Relaxed structures: GaAlAsSb

Hydrostatic pressure was applied to GaAlAsSb. The atoms and the lattice relaxed at each pressure.

GaAlAsSb (P3m1), at 0.5 GPa, relaxed in PBEsol (VASP):
{"group": "P3m1", "cell": {"a": 4.147, "c": 6.844}, "sites": [["Al", "1a", 0, 0, 0.4836], ["As", "1c", "2/3", "1/3", 0.376], ["Ga", "1c", "2/3", "1/3", 0.0166], ["Sb", "1a", 0, 0, 0.8736]]}

GaAlAsSb (P3m1), at 1 GPa, relaxed in PBEsol (VASP):
{"group": "P3m1", "cell": {"a": 4.136, "c": 6.826}, "sites": [["Al", "1a", 0, 0, 0.4836], ["As", "1c", "2/3", "1/3", 0.3761], ["Ga", "1c", "2/3", "1/3", 0.0167], ["Sb", "1a", 0, 0, 0.8734]]}

GaAlAsSb (P3m1), at 1.5 GPa, relaxed in PBEsol (VASP):
{"group": "P3m1", "cell": {"a": 4.125, "c": 6.81}, "sites": [["Al", "1a", 0, 0, 0.4835], ["As", "1c", "2/3", "1/3", 0.3762], ["Ga", "1c", "2/3", "1/3", 0.0169], ["Sb", "1a", 0, 0, 0.8732]]}
